Relaxed structures: NbRuRhAl

In NbRuRhAl, every Ru atom was replaced by Cu, Mo or W. Each began in the structure of NbRuRhAl, and the atoms and the lattice relaxed within its symmetry.

NbRuRhAl (P4mm), relaxed in OFR2 (VASP):
{"group": "P4mm", "cell": {"a": 2.996, "c": 6.414}, "sites": [["Al", "1a", 0, 0, 0.9979], ["Nb", "1a", 0, 0, 0.511], ["Rh", "1b", 0.5, 0.5, 0.2275], ["Ru", "1b", 0.5, 0.5, 0.7636]]}

NbCuRhAl (P4mm), relaxed in r2SCAN (our DFT code):
{"group": "P4mm", "cell": {"a": 2.894, "c": 6.764}, "sites": [["Al", "1a", 0, 0, 0.9993], ["Cu", "1b", 0.5, 0.5, 0.7785], ["Nb", "1a", 0, 0, 0.5004], ["Rh", "1b", 0.5, 0.5, 0.2217]]}

NbCuRhAl (P4mm), relaxed in PBEsol (our DFT code):
{"group": "P4mm", "cell": {"a": 2.88, "c": 6.74}, "sites": [["Al", "1a", 0, 0, 0.9993], ["Cu", "1b", 0.5, 0.5, 0.7768], ["Nb", "1a", 0, 0, 0.5001], ["Rh", "1b", 0.5, 0.5, 0.2238]]}

NbCuRhAl (P4mm), relaxed in OFR2 (VASP):
{"group": "P4mm", "cell": {"a": 2.881, "c": 6.745}, "sites": [["Al", "1a", 0, 0, 0.9987], ["Cu", "1b", 0.5, 0.5, 0.7775], ["Nb", "1a", 0, 0, 0.5004], ["Rh", "1b", 0.5, 0.5, 0.2233]]}

NbMoRhAl (P4mm), relaxed in OFR2 (VASP):
{"group": "P4mm", "cell": {"a": 3.168, "c": 6.069}, "sites": [["Al", "1a", 0, 0, 0.0029], ["Mo", "1b", 0.5, 0.5, 0.7523], ["Nb", "1a", 0, 0, 0.5078], ["Rh", "1b", 0.5, 0.5, 0.237]]}

NbWRhAl (P4mm), relaxed in OFR2 (VASP):
{"group": "P4mm", "cell": {"a": 3.183, "c": 6.054}, "sites": [["Al", "1a", 0, 0, 0.0032], ["Nb", "1a", 0, 0, 0.5065], ["Rh", "1b", 0.5, 0.5, 0.2367], ["W", "1b", 0.5, 0.5, 0.7536]]}
